Relaxed structures: ZrSiO4

Biaxial strain was applied to ZrSiO4 in the (001) plane. Positive strain is tensile. The atoms and the rest of the lattice relaxed, so that the only stress is the imposed one.

ZrSiO4 (I41/a), +0.8% biaxial strain in the (001) plane, relaxed in HSE06 (our DFT code):
{"group": "I4_1/a", "origin": 2, "cell": {"a": 4.766, "c": 10.416}, "sites": [["O", "16f", 0.1561, 0.4909, 0.7974], ["Si", "4a", 0, 0.25, 0.125], ["Zr", "4b", 0, 0.25, 0.625]]}

ZrSiO4 (I41/a), +0.8% biaxial strain in the (001) plane, relaxed in PBEsol (our DFT code):
{"group": "I4_1/a", "origin": 2, "cell": {"a": 4.772, "c": 10.391}, "sites": [["O", "16f", 0.1579, 0.4905, 0.7966], ["Si", "4a", 0, 0.25, 0.125], ["Zr", "4b", 0, 0.25, 0.625]]}

ZrSiO4 (I41/a), +0.8% biaxial strain in the (001) plane, relaxed in r2SCAN (our DFT code):
{"group": "I4_1/a", "origin": 2, "cell": {"a": 4.776, "c": 10.457}, "sites": [["O", "16f", 0.1557, 0.4913, 0.7976], ["Si", "4a", 0, 0.25, 0.125], ["Zr", "4b", 0, 0.25, 0.625]]}

ZrSiO4 (I41/a), +1.6% biaxial strain in the (001) plane, relaxed in HSE06 (our DFT code):
{"group": "I4_1/a", "origin": 2, "cell": {"a": 4.804, "c": 10.342}, "sites": [["O", "16f", 0.1546, 0.4909, 0.7972], ["Si", "4a", 0, 0.25, 0.125], ["Zr", "4b", 0, 0.25, 0.625]]}

ZrSiO4 (I41/a), +1.6% biaxial strain in the (001) plane, relaxed in PBEsol (our DFT code):
{"group": "I4_1/a", "origin": 2, "cell": {"a": 4.81, "c": 10.32}, "sites": [["O", "16f", 0.1566, 0.4905, 0.7966], ["Si", "4a", 0, 0.25, 0.125], ["Zr", "4b", 0, 0.25, 0.625]]}

ZrSiO4 (I41/a), +1.6% biaxial strain in the (001) plane, relaxed in r2SCAN (our DFT code):
{"group": "I4_1/a", "origin": 2, "cell": {"a": 4.814, "c": 10.383}, "sites": [["O", "16f", 0.1543, 0.4913, 0.7974], ["Si", "4a", 0, 0.25, 0.125], ["Zr", "4b", 0, 0.25, 0.625]]}

ZrSiO4 (I41/a), +2.4% biaxial strain in the (001) plane, relaxed in HSE06 (our DFT code):
{"group": "I4_1/a", "origin": 2, "cell": {"a": 4.842, "c": 10.27}, "sites": [["O", "16f", 0.1528, 0.4909, 0.797], ["Si", "4a", 0, 0.25, 0.125], ["Zr", "4b", 0, 0.25, 0.625]]}

ZrSiO4 (I41/a), +2.4% biaxial strain in the (001) plane, relaxed in PBEsol (our DFT code):
{"group": "I4_1/a", "origin": 2, "cell": {"a": 4.848, "c": 10.25}, "sites": [["O", "16f", 0.155, 0.4904, 0.7964], ["Si", "4a", 0, 0.25, 0.125], ["Zr", "4b", 0, 0.25, 0.625]]}

ZrSiO4 (I41/a), +2.4% biaxial strain in the (001) plane, relaxed in r2SCAN (our DFT code):
{"group": "I4_1/a", "origin": 2, "cell": {"a": 4.852, "c": 10.31}, "sites": [["O", "16f", 0.1525, 0.4913, 0.7972], ["Si", "4a", 0, 0.25, 0.125], ["Zr", "4b", 0, 0.25, 0.625]]}

ZrSiO4 (I41/a), +2.4% biaxial strain in the (001) plane, relaxed in LDA (SIESTA):
{"group": "I4_1/a", "origin": 2, "cell": {"a": 4.817, "c": 10.146}, "sites": [["O", "16f", 0.1565, 0.4906, 0.7957], ["Si", "4a", 0, 0.25, 0.125], ["Zr", "4b", 0, 0.25, 0.625]]}

ZrSiO4 (I41/a), +2.4% biaxial strain in the (001) plane, other dimensions held, relaxed in HSE06 (our DFT code):
{"group": "I4_1/a", "origin": 2, "cell": {"a": 4.842, "c": 10.492}, "sites": [["O", "16f", 0.1547, 0.4909, 0.7984], ["Si", "4a", 0, 0.25, 0.125], ["Zr", "4b", 0, 0.25, 0.625]]}

ZrSiO4 (I41/a), +2.4% biaxial strain in the (001) plane, other dimensions held, relaxed in PBEsol (our DFT code):
{"group": "I4_1/a", "origin": 2, "cell": {"a": 4.848, "c": 10.465}, "sites": [["O", "16f", 0.1565, 0.4903, 0.7977], ["Si", "4a", 0, 0.25, 0.125], ["Zr", "4b", 0, 0.25, 0.625]]}

ZrSiO4 (I41/a), +2.4% biaxial strain in the (001) plane, other dimensions held, relaxed in r2SCAN (our DFT code):
{"group": "I4_1/a", "origin": 2, "cell": {"a": 4.852, "c": 10.535}, "sites": [["O", "16f", 0.1544, 0.4913, 0.7986], ["Si", "4a", 0, 0.25, 0.125], ["Zr", "4b", 0, 0.25, 0.625]]}
